Orthorhombic Ti3Be from first principles

Ti3Be was derived from Be (P63/mmc) by replacing 75% of the Be by Ti in an ordered pattern.

How was it computed?
PBE: plane-wave DFT (VASP), gave the structure

Computing times, on virtual CPUs of a shared server
Method | k-points | One run
PBE (VASP) | 18×18×18 | 3.7 min on 2 CPUs
One run is the wall time to compute the 4-atom cell from scratch, at fixed geometry with those k-points, plus any analysis of its bands, orbitals and charges, which differs between methods.

A machine-learned potential finds that this structure, once disturbed, distorts and gains at least 38 meV per atom. The plasma energy is the unscreened one, from the bands' slopes on the Fermi surface, which was sampled on a fine grid of its own, and not on the k-mesh. It is not the plasmon's energy, which is shifted by transitions between bands. Among metals that have been measured, Drude fits to optical data mostly come within 10% of such values for simple and noble metals. They are up to about 40% lower for transition metals and their compounds, and lower still for strongly correlated ones. The mean over directions is a root mean square. The product ρλ of resistivity and mean free path follows from the Fermi surface alone, which was sampled on a fine grid of its own, and not on the k-mesh. It assumes one mean free path λ for all electrons, and gives neither ρ nor λ by itself. The smaller it is, the less resistivity a thin film's or wire's surfaces add. As a guide to real films it is rough: among metals that have been measured, fits to resistivity against thickness match it for some, and are larger for most, at times tenfold. The mean over directions is a harmonic one.

Where are the atoms?
The crystal is orthorhombic (Immm). Its primitive cell in JSON:
{"lattice_angstrom": [[-2.9771, 0.0, 0.0], [0.0, 4.4131, 0.0], [-1.4885, -2.2065, -4.5982]], "species": ["Ti", "Ti", "Ti", "Be"], "fractional": [[0.3424, 0.9076, 0.3152], [0.9076, 0.3424, 0.1848], [0.125, 0.625, 0.75], [0.625, 0.125, 0.75]]}

What does the calculation predict?
Property | PBE
Formation energy (eV/atom) | 0.024
Volume per atom (Å³) | 15.10
Drude plasma energy (mean over directions), in eV | 2.64
Resistivity times mean free path, ρλ (mean over directions), in 10⁻¹⁶ Ω m² | 14.9

It has no band gap in PBE, and the states at the Fermi level are mainly Ti d.

What is known of its stability?
At 0 K, PBE finds it unstable, with imaginary vibration at the zone centre (down to 67i cm⁻¹). In PBE it is unstable against its elements.